Crystal record: BaLa5Se8 (I-4)

This crystal was modelled from CaLa5S8 (I-4) by replacing Ca by Ba, then replacing S by Se.

How was it computed?
We optimised the atoms and lattice with plane-wave r2SCAN, keeping the symmetry. For comparison we relaxed it with the hybrid HSE06 and PBEsol.

Computing times, on virtual CPUs of a shared AMD EPYC server
Method | k-points | One run
r2SCAN | 5×5×5 | 2.3 min on 1 CPU
PBEsol | 5×5×5 | 90 s on 1 CPU
r2SCAN+D4 | 5×5×5 | 98 s on 1 CPU
HSE06 | 5×5×5 | 94 s on 12 CPUs
One run is the wall time to compute the 14-atom cell from scratch, at fixed geometry with those k-points, plus any analysis of its bands, orbitals and charges, which differs between methods.

HSE06 tends to make a metal's bands too wide and its moments too large, so a GGA is often nearer to measurement. The density of states is a broadened average over interpolated bands, and can be 20% or more from the value at the Fermi level itself.

What does the calculation predict?
Formation energy (eV/atom): r2SCAN gives −2.331, HSE06 gives −2.262, PBEsol gives −2.059
Volume per atom (Å³): r2SCAN gives 27.84, HSE06 gives 27.43, PBEsol gives 26.41
Bulk modulus (GPa): r2SCAN gives 61, PBEsol gives 67
Density of states within 0.4 eV of E_F (states/eV per atom): r2SCAN gives 0.68, HSE06 gives 0.49, PBEsol gives 0.61
Shear modulus (GPa): r2SCAN gives 29, PBEsol gives 34
Debye temperature from elasticity (K): r2SCAN gives 237, PBEsol gives 255

It has no band gap in r2SCAN, and the states at the Fermi level are mainly La d and La f. It has none in HSE06 either.

What is known of its stability?
At 0 K, PBEsol finds no imaginary vibration at the zone centre.

Where are the atoms?
{"space_group": "I-4 (No. 82)", "abc_angstrom": [9.222, 9.222, 9.166], "angles": [90, 90, 90], "sites": [["Se", "8g", 0.0773, 0.6666, 0.0523], ["Se", "8g", 0.1799, 0.074, 0.3083], ["Ba", "2a", 0, 0, 0], ["La", "2d", 0.5, 0, 0.25], ["La", "8g", 0.2487, 0.3735, 0.1273]]}